Relaxed structures: InGaAl2N4

In InGaAl2N4, one Al atom in 8 was replaced by Si, Zn or Hg. All runs used one cell of 32 atoms, in which the atoms and the lattice relaxed.

Si substituting for Al in InGaAl2N4 (P-42m), 1 in 8, relaxed in r2SCAN (VASP):
{"group": "I222", "cell": {"a": 9.082, "b": 9.133, "c": 9.15}, "sites": [["Al", "2a", 0, 0, 0], ["Al", "2b", 0, 0.5, 0.5], ["Al", "2d", 0, 0.5, 0], ["Al", "8k", 0.2483, 0.2493, 0.4977], ["Ga", "8k", 0.2492, 0.0021, 0.2494], ["In", "8k", 0.0003, 0.2504, 0.249], ["N", "8k", 0.1223, 0.1116, 0.6052], ["N", "8k", 0.1322, 0.3821, 0.3868], ["N", "8k", 0.1331, 0.3823, 0.8883], ["N", "8k", 0.1331, 0.1199, 0.1108], ["Si", "2c", 0, 0, 0.5]]}

Si substituting for Al in InGaAl2N4 (P-42m), 1 in 8, relaxed in PBEsol (VASP):
{"group": "I222", "cell": {"a": 9.085, "b": 9.125, "c": 9.14}, "sites": [["Al", "2a", 0, 0, 0], ["Al", "2b", 0, 0.5, 0.5], ["Al", "2c", 0, 0, 0.5], ["Al", "8k", 0.2483, 0.4978, 0.7506], ["Ga", "8k", 0.2491, 0.2495, 0.9979], ["In", "8k", 0.0003, 0.2489, 0.7496], ["N", "8k", 0.1225, 0.3941, 0.1115], ["N", "8k", 0.1324, 0.3861, 0.6177], ["N", "8k", 0.1332, 0.1123, 0.3825], ["N", "8k", 0.1332, 0.1115, 0.8803], ["Si", "2d", 0, 0.5, 0]]}

Zn substituting for Al in InGaAl2N4 (P-42m), 1 in 8, relaxed in r2SCAN (VASP):
{"group": "I222", "cell": {"a": 9.108, "b": 9.116, "c": 9.209}, "sites": [["Al", "2a", 0, 0, 0], ["Al", "2c", 0, 0, 0.5], ["Al", "2d", 0, 0.5, 0], ["Al", "8k", 0.2485, 0, 0.7473], ["Ga", "8k", 0.0001, 0.2492, 0.2476], ["In", "8k", 0.2479, 0.2523, 0.5007], ["N", "8k", 0.1164, 0.1128, 0.6307], ["N", "8k", 0.1188, 0.3873, 0.8697], ["N", "8k", 0.1188, 0.1104, 0.1308], ["N", "8k", 0.1241, 0.3818, 0.3573], ["Zn", "2b", 0, 0.5, 0.5]]}

Zn substituting for Al in InGaAl2N4 (P-42m), 1 in 8, relaxed in PBEsol (VASP):
{"group": "I222", "cell": {"a": 9.098, "b": 9.112, "c": 9.205}, "sites": [["Al", "2a", 0, 0, 0], ["Al", "2c", 0, 0, 0.5], ["Al", "2d", 0, 0.5, 0], ["Al", "8k", 0.0001, 0.2488, 0.2476], ["Ga", "8k", 0.2492, 0.0001, 0.2522], ["In", "8k", 0.2478, 0.2521, 0.4994], ["N", "8k", 0.1111, 0.1187, 0.369], ["N", "8k", 0.1133, 0.3814, 0.1306], ["N", "8k", 0.1133, 0.1165, 0.869], ["N", "8k", 0.1184, 0.3767, 0.6419], ["Zn", "2b", 0, 0.5, 0.5]]}

Hg substituting for Al in InGaAl2N4 (P-42m), 1 in 8, spin-polarized, relaxed in r2SCAN (VASP):
{"group": "I222", "cell": {"a": 9.117, "b": 9.2, "c": 9.308}, "sites": [["Al", "2a", 0, 0, 0], ["Al", "2c", 0, 0, 0.5], ["Al", "2d", 0, 0.5, 0], ["Al", "8k", 0.0005, 0.2441, 0.2429], ["Ga", "8k", 0.2467, 0.0009, 0.7441], ["Hg", "2b", 0, 0.5, 0.5], ["In", "8k", 0.2489, 0.2503, 0.4976], ["N", "8k", 0.1084, 0.1189, 0.37], ["N", "8k", 0.1121, 0.3811, 0.1298], ["N", "8k", 0.1137, 0.1138, 0.8711], ["N", "8k", 0.1291, 0.3632, 0.6568]]}

Hg substituting for Al in InGaAl2N4 (P-42m), 1 in 8, spin-polarized, relaxed in PBEsol (VASP):
{"group": "I222", "cell": {"a": 9.108, "b": 9.185, "c": 9.307}, "sites": [["Al", "2a", 0, 0, 0], ["Al", "2c", 0, 0, 0.5], ["Al", "2d", 0, 0.5, 0], ["Al", "8k", 0.0006, 0.2449, 0.2436], ["Ga", "8k", 0.2464, 0.0009, 0.7442], ["Hg", "2b", 0, 0.5, 0.5], ["In", "8k", 0.2489, 0.2507, 0.4978], ["N", "8k", 0.109, 0.119, 0.3701], ["N", "8k", 0.1128, 0.3815, 0.1301], ["N", "8k", 0.114, 0.114, 0.8706], ["N", "8k", 0.1296, 0.3645, 0.6559]]}
